Relaxed structures: TaNbO4

In TaNbO4, every Nb atom was replaced by Ru or W. Each began in the structure of TaNbO4, and the atoms and the lattice relaxed within its symmetry.

TaRuO4 (Cmmm), spin-polarized, relaxed in PBEsol (VASP):
{"group": "Cmmm", "cell": {"a": 6.49, "b": 6.6, "c": 3.108}, "sites": [["O", "4h", 0.1941, 0, 0.5], ["O", "4i", 0, 0.3065, 0], ["Ru", "2a", 0, 0, 0], ["Ta", "2c", 0, 0.5, 0.5]]}

TaWO4 (Cmmm), relaxed in PBEsol (VASP):
{"group": "Cmmm", "cell": {"a": 7.008, "b": 7.044, "c": 2.762}, "sites": [["O", "4g", 0.2186, 0.5, 0], ["O", "4j", 0, 0.2141, 0.5], ["Ta", "2c", 0, 0.5, 0.5], ["W", "2a", 0, 0, 0]]}

TaRuO4 (Cmmm), held on the lattice of TaNbO4, relaxed in PBEsol (VASP):
{"group": "Cmmm", "cell": {"a": 6.977, "b": 6.984, "c": 2.874}, "sites": [["O", "4g", 0.2007, 0.5, 0], ["O", "4j", 0, 0.2082, 0.5], ["Ru", "2a", 0, 0, 0], ["Ta", "2c", 0, 0.5, 0.5]]}
